MgZrPt (P-62m)

MgZrPt was derived from MgZrPd (P-62m) by replacing Pd by Pt.

Method
The geometry is from PBEsol (our DFT code, 420 eV cutoff) under symmetry constraints. Values from the machine-learned potential SevenNet-l3i5, MS0 (VASP) and r2SCAN (our DFT code) follow a separate relaxation.

Computing times, on virtual CPUs of a shared AMD EPYC server
Method | k-points | One run
PBEsol (our DFT code) | 5×5×10 | 31 s on 1 CPU
MS0 (VASP) | 5×5×10 | not given
r2SCAN (our DFT code) | 5×5×10 | 32 s on 1 CPU
SevenNet-l3i5 | n/a | under 1 s on 1 CPU
One run is the wall time to compute the 9-atom cell from scratch, at fixed geometry with those k-points, plus any analysis of its bands, orbitals and charges, which differs between methods.

MS0 is the first meta-GGA “made simple”. The density of states is a broadened average over interpolated bands, and can be 20% or more from the value at the Fermi level itself.

Properties
Property | PBEsol | SevenNet-l3i5 | MS0 | r2SCAN
Formation energy (eV/atom) | −0.726 | −0.794 | −0.834 | −0.818
Volume per atom (Å³) | 18.48 | 19.23 | 18.68 | 18.85
Bulk modulus (GPa) | 130 | n/a | n/a | 129
Density of states at E_F (states/eV per atom) | 0.76 | n/a | 0.75 | 0.73
Shear modulus (GPa) | 34 | n/a | n/a | 34
Debye temperature from elasticity (K) | 242 | n/a | n/a | 245
Highest phonon at Γ (cm⁻¹) | 342 | 260 | n/a | 342

It has no band gap in PBEsol. The force field EAM has no result, as it relaxes the parent to another structure.

Stability
At 0 K, PBEsol finds no imaginary vibration at the zone centre, though SevenNet-l3i5 finds it unstable against strain.

Structure
data_MgZrPt
_symmetry_space_group_name_H-M 'P-62m'
_symmetry_Int_Tables_number 189
_cell_length_a 7.232
_cell_length_b 7.232
_cell_length_c 3.673
_cell_angle_alpha 90
_cell_angle_beta 90
_cell_angle_gamma 120
loop_
_atom_site_label
_atom_site_fract_x
_atom_site_fract_y
_atom_site_fract_z
Mg1 0 0.7447 0
Zr1 0 0.4073 0.5
Pt1 0 0 0.5
Pt2 0.3333 0.6667 0